Relaxed structures: ZrPtGe2

Films of ZrPtGe2 with (100) faces were cut to different thicknesses. Each has the bulk's composition, and bare surfaces. Indices refer to the conventional cell of the ordered crystal (Pmn21). The in-plane lattice was held at the bulk's, and all atoms relaxed.

The (100) surface of ZrPtGe2 (Pmn21), 4.1 Å film, relaxed in PBE (Quantum ESPRESSO):
8
Lattice="6.2842 0 0 0 5.6146 0 0 0 15.0565" pbc="T T F"
Ge 2.724 0.61 6.023
Pt 2.837 3.641 6.391
Ge 4.908 2.078 6.747
Zr 5.141 4.899 7.178
Zr 1.143 2.092 7.879
Ge 1.376 4.886 8.309
Pt 3.448 0.834 8.666
Ge 3.56 3.418 9.033

The (100) surface of ZrPtGe2 (Pmn21), 6.2 Å film, relaxed in PBE (Quantum ESPRESSO):
12
Lattice="6.2842 0 0 0 5.6146 0 0 0 17.113" pbc="T T F"
Ge 2.157 0.812 6.266
Ge 4.82 2.051 6.283
Pt 2.328 3.405 6.733
Zr 5.8 4.839 6.88
Pt 3.972 0.801 8.557
Zr 0.62 2.171 8.557
Ge 4.148 3.383 8.557
Ge 1.66 5.118 8.557
Zr 5.8 4.839 10.233
Pt 2.328 3.405 10.38
Ge 2.157 0.812 10.847
Ge 4.82 2.051 10.83

The (100) surface of ZrPtGe2 (Pmn21), 8.2 Å film, relaxed in PBE (Quantum ESPRESSO):
16
Lattice="6.2842 0 0 0 5.6146 0 0 0 19.1696" pbc="T T F"
Ge 5.013 2.046 6.294
Ge 2.642 0.738 6.475
Pt 2.727 3.42 6.679
Zr 5.228 4.88 6.775
Ge 1.166 4.766 8.271
Zr 0.668 2.018 8.469
Pt 4.18 1.02 8.69
Ge 3.982 3.572 8.827
Ge 2.302 0.764 10.343
Pt 2.104 3.827 10.48
Zr 5.616 4.825 10.7
Ge 5.118 1.958 10.899
Zr 1.056 2.073 12.395
Pt 3.558 0.613 12.491
Ge 3.642 3.545 12.695
Ge 1.272 4.853 12.876
